Orthorhombic Mg5Cd5Y2 from first principles

Mg5Cd5Y2 was modelled from Mg5Y (Cmmm) by making a 2 + 2 superlattice of Mg and Cd (100) planes.

How was it computed?
VASP relaxed the cell in r2SCAN, with PBE PAW potentials (Mg, Y_sv, Cd), a 450 eV cutoff, Gaussian smearing of 0.1 eV. That geometry also served for vdW-DF2 (VASP). A copy was also relaxed with PBEsol (VASP) and the machine-learned potential PET-OMat-S.

Computing times, on virtual CPUs of a shared Intel Xeon server
Method | k-points | One run
r2SCAN (VASP) | 7×4×3 | not given
r2SCAN (GPAW) | 7×4×3 | 15 min on 8 CPUs
PBEsol (VASP) | 7×4×3 | not given
vdW-DF2 (VASP) | 7×4×3 | not given
PET-OMat-S | n/a | under 1 s on 1 CPU
One run is the wall time to compute the 24-atom cell from scratch, at fixed geometry with those k-points, plus any analysis of its bands, orbitals and charges, which differs between methods.

vdW-DF2 is the second nonlocal van der Waals functional, made for molecules. The density of states is a broadened average over interpolated bands, and can be 20% or more from the value at the Fermi level itself.

Where are the atoms?
data_Mg5Cd5Y2
_symmetry_space_group_name_H-M 'Pmma'
_symmetry_Int_Tables_number 51
_cell_length_a 12.984
_cell_length_b 4.738
_cell_length_c 9.063
_cell_angle_alpha 90
_cell_angle_beta 90
_cell_angle_gamma 90
loop_
_atom_site_label
_atom_site_fract_x
_atom_site_fract_y
_atom_site_fract_z
Cd1 0.75 0.5 0.1298
Mg1 0.25 0.5 0.3764
Cd2 0.5677 0 0.1296
Mg2 0.0772 0 0.3751
Cd3 0.0865 0.5 0.1255
Mg3 0.0787 0.5 0.6354
Y1 0.25 0 0.1088
Y2 0.25 0 0.6366

What is known of its stability?
At 0 K, PET-OMat-S finds no imaginary vibration in a supercell of 48 atoms.

What does the calculation predict?
Property | Method and value
Formation energy (eV/atom) | r2SCAN gives −0.164, PBEsol gives −0.163, PET-OMat-S gives −0.153
Volume per atom (Å³) | r2SCAN gives 23.23, PBEsol gives 22.67, PET-OMat-S gives 23.80
Bulk modulus (GPa) | PET-OMat-S gives 42
Density of states within 0.4 eV of E_F (states/eV per atom) | r2SCAN gives 0.48, PBEsol gives 0.52, vdW-DF2 gives 0.54

It has no band gap in r2SCAN, and the states at the Fermi level are mainly Y d and Cd p.